Relaxed structures: MgAl2Se4

In MgAl2Se4, a fraction x of the Se atoms was replaced by S. Every composition used one cell of 7 atoms with 4 of these sites, and the atoms and the lattice relaxed.

MgAl2Se4 (P-42m), relaxed in r2SCAN+D3(BJ)-ATM (our DFT code):
{"group": "P-42m", "cell": {"a": 5.442, "c": 5.886}, "sites": [["Al", "2f", 0, 0.5, 0.5], ["Mg", "1a", 0, 0, 0], ["Se", "4n", 0.2677, 0.2677, 0.2557]]}

MgAl2Se3S (Cm), relaxed in PBEsol (our DFT code):
{"group": "Cm", "cell": {"a": 7.619, "b": 7.546, "c": 5.839, "beta": 91.12}, "sites": [["Al", "4b", 0.2505, 0.2466, 0.4955], ["Mg", "2a", 0.0055, 0, 0.0059], ["S", "2a", 0.2596, 0, 0.2688], ["Se", "2a", 0.2255, 0.5, 0.2435], ["Se", "4b", 0.0043, 0.272, 0.7454]]}

MgAl2Se3S (Cm), relaxed in r2SCAN+D3(BJ)-ATM (our DFT code):
{"group": "Cm", "cell": {"a": 7.631, "b": 7.558, "c": 5.838, "beta": 90.98}, "sites": [["Al", "4b", 0.2502, 0.2464, 0.4955], ["Mg", "2a", 0.006, 0, 0.0061], ["S", "2a", 0.2572, 0, 0.2707], ["Se", "2a", 0.2293, 0.5, 0.2466], ["Se", "4b", 0.0035, 0.2685, 0.7428]]}

MgAl2Se3S (Cm), relaxed in LDA (CP2K):
{"group": "Cm", "cell": {"a": 7.567, "b": 7.497, "c": 5.748, "beta": 91.22}, "sites": [["Al", "4b", 0.2515, 0.2458, 0.4954], ["Mg", "2a", 0.0016, 0, 0.0055], ["S", "2a", 0.263, 0, 0.2658], ["Se", "2a", 0.2213, 0.5, 0.2421], ["Se", "4b", 0.0056, 0.2753, 0.7479]]}

MgAl2Se2S2 (P2), relaxed in PBEsol (our DFT code):
{"group": "P2", "cell": {"a": 5.309, "b": 5.259, "c": 5.801, "beta": 91.58}, "sites": [["Al", "1b", 0, 0.5051, 0.5], ["Al", "1d", 0.5, 0.9932, 0.5], ["Mg", "1a", 0, 0.9876, 0], ["S", "2e", 0.2565, 0.7352, 0.2709], ["Se", "2e", 0.2797, 0.2719, 0.7557]]}

MgAl2Se2S2 (P2), relaxed in LDA (VASP):
{"group": "P2", "cell": {"a": 5.278, "b": 5.218, "c": 5.717, "beta": 91.51}, "sites": [["Al", "1b", 0, 0.505, 0.5], ["Al", "1d", 0.5, 0.9934, 0.5], ["Mg", "1a", 0, 0.9874, 0], ["S", "2e", 0.258, 0.7339, 0.2684], ["Se", "2e", 0.2805, 0.2732, 0.7585]]}

MgAl2Se2S2 (P2), relaxed in r2SCAN+D3(BJ)-ATM (our DFT code):
{"group": "P2", "cell": {"a": 5.317, "b": 5.269, "c": 5.795, "beta": 91.42}, "sites": [["Al", "1b", 0, 0.506, 0.5], ["Al", "1d", 0.5, 0.9931, 0.5], ["Mg", "1a", 0, 0.9869, 0], ["S", "2e", 0.2547, 0.7382, 0.2725], ["Se", "2e", 0.2753, 0.2688, 0.7527]]}

MgAl2SeS3 (Cm), relaxed in PBEsol (our DFT code):
{"group": "Cm", "cell": {"a": 7.341, "b": 7.421, "c": 5.735, "beta": 91.26}, "sites": [["Al", "4b", 0.2505, 0.2475, 0.5043], ["Mg", "2a", 0.0062, 0, 0.9952], ["S", "2a", 0.2618, 0, 0.2726], ["S", "4b", 0.0045, 0.2638, 0.7396], ["Se", "2a", 0.222, 0.5, 0.2443]]}

MgAl2SeS3 (Cm), relaxed in r2SCAN+D3(BJ)-ATM (our DFT code):
{"group": "Cm", "cell": {"a": 7.353, "b": 7.434, "c": 5.725, "beta": 91.12}, "sites": [["Al", "4b", 0.2503, 0.2472, 0.5043], ["Mg", "2a", 0.0066, 0, 0.9949], ["S", "2a", 0.2594, 0, 0.274], ["S", "4b", 0.0037, 0.2614, 0.7376], ["Se", "2a", 0.2259, 0.5, 0.2472]]}

MgAl2SeS3 (Cm), relaxed in LDA (CP2K):
{"group": "Cm", "cell": {"a": 7.278, "b": 7.36, "c": 5.654, "beta": 91.11}, "sites": [["Al", "4b", 0.2503, 0.2477, 0.5044], ["Mg", "2a", 0.0067, 0, 0.995], ["S", "2a", 0.266, 0, 0.2718], ["S", "4b", 0.0039, 0.2682, 0.7415], ["Se", "2a", 0.2191, 0.5, 0.2415]]}

MgAl2S4 (P-42m), relaxed in LDA (VASP):
{"group": "P-42m", "cell": {"a": 5.114, "c": 5.586}, "sites": [["Al", "2f", 0, 0.5, 0.5], ["Mg", "1a", 0, 0, 0], ["S", "4n", 0.2673, 0.2673, 0.2583]]}

MgAl2S4 (P-42m), relaxed in r2SCAN+D3(BJ)-ATM (our DFT code):
{"group": "P-42m", "cell": {"a": 5.158, "c": 5.658}, "sites": [["Al", "2f", 0, 0.5, 0.5], ["Mg", "1a", 0, 0, 0], ["S", "4n", 0.2633, 0.2633, 0.2629]]}
